Relaxed structures: CaNi3Cu2

In CaNi3Cu2, a fraction x of the Cu atoms was replaced by Ag. Every composition used one cell of 12 atoms with 4 of these sites, and the atoms and the lattice relaxed.

CaNi3Cu2 (Cmmm), relaxed in r2SCAN (VASP):
{"group": "Cmmm", "cell": {"a": 4.911, "b": 8.515, "c": 3.956}, "sites": [["Ca", "2a", 0, 0, 0], ["Cu", "4i", 0, 0.3332, 0], ["Ni", "2c", 0, 0.5, 0.5], ["Ni", "4f", 0.25, 0.25, 0.5]]}

CaNi3Cu2 (Cmmm), relaxed in PBEsol (VASP):
{"group": "Cmmm", "cell": {"a": 4.881, "b": 8.459, "c": 3.945}, "sites": [["Ca", "2a", 0, 0, 0], ["Cu", "4i", 0, 0.3334, 0], ["Ni", "2c", 0, 0.5, 0.5], ["Ni", "4f", 0.25, 0.25, 0.5]]}

Ca2Ni6Cu3Ag (Imm2), relaxed in PBEsol (VASP):
{"group": "Imm2", "cell": {"a": 4.923, "b": 8.061, "c": 8.531}, "sites": [["Ag", "2b", 0, 0.5, 0.3322], ["Ca", "2a", 0, 0, 0.0054], ["Ca", "2b", 0, 0.5, 0.9946], ["Cu", "2a", 0, 0, 0.3343], ["Cu", "2a", 0, 0, 0.67], ["Cu", "2b", 0, 0.5, 0.6629], ["Ni", "4d", 0, 0.242, 0.5026], ["Ni", "8e", 0.2462, 0.2578, 0.7488]]}

CaNi3CuAg (Amm2), relaxed in r2SCAN (VASP):
{"group": "Amm2", "cell": {"a": 4.124, "b": 5.007, "c": 8.681}, "sites": [["Ag", "2a", 0, 0, 0.3334], ["Ca", "2a", 0, 0, 0], ["Cu", "2a", 0, 0, 0.6664], ["Ni", "2b", 0.5, 0, 0.5062], ["Ni", "4e", 0.5, 0.2407, 0.747]]}

CaNi3CuAg (Amm2), relaxed in PBEsol (VASP):
{"group": "Amm2", "cell": {"a": 4.107, "b": 4.969, "c": 8.615}, "sites": [["Ag", "2a", 0, 0, 0.3334], ["Ca", "2a", 0, 0, 0], ["Cu", "2a", 0, 0, 0.6666], ["Ni", "2b", 0.5, 0, 0.5055], ["Ni", "4e", 0.5, 0.2418, 0.7472]]}

Ca2Ni6CuAg3 (Imm2), relaxed in PBEsol (VASP):
{"group": "Imm2", "cell": {"a": 5.003, "b": 8.378, "c": 8.67}, "sites": [["Ag", "2a", 0, 0, 0.3322], ["Ag", "2a", 0, 0, 0.6637], ["Ag", "2b", 0, 0.5, 0.6692], ["Ca", "2a", 0, 0, 0.9949], ["Ca", "2b", 0, 0.5, 0.0051], ["Cu", "2b", 0, 0.5, 0.3343], ["Ni", "4d", 0, 0.2567, 0.497], ["Ni", "8e", 0.2455, 0.2566, 0.2517]]}

CaNi3Ag2 (Cmmm), relaxed in r2SCAN (VASP):
{"group": "Cmmm", "cell": {"a": 5.076, "b": 8.802, "c": 4.296}, "sites": [["Ag", "4i", 0, 0.3334, 0], ["Ca", "2a", 0, 0, 0], ["Ni", "2c", 0, 0.5, 0.5], ["Ni", "4f", 0.25, 0.25, 0.5]]}

CaNi3Ag2 (Cmmm), relaxed in PBEsol (VASP):
{"group": "Cmmm", "cell": {"a": 5.037, "b": 8.734, "c": 4.266}, "sites": [["Ag", "4i", 0, 0.3334, 0], ["Ca", "2a", 0, 0, 0], ["Ni", "2c", 0, 0.5, 0.5], ["Ni", "4f", 0.25, 0.25, 0.5]]}
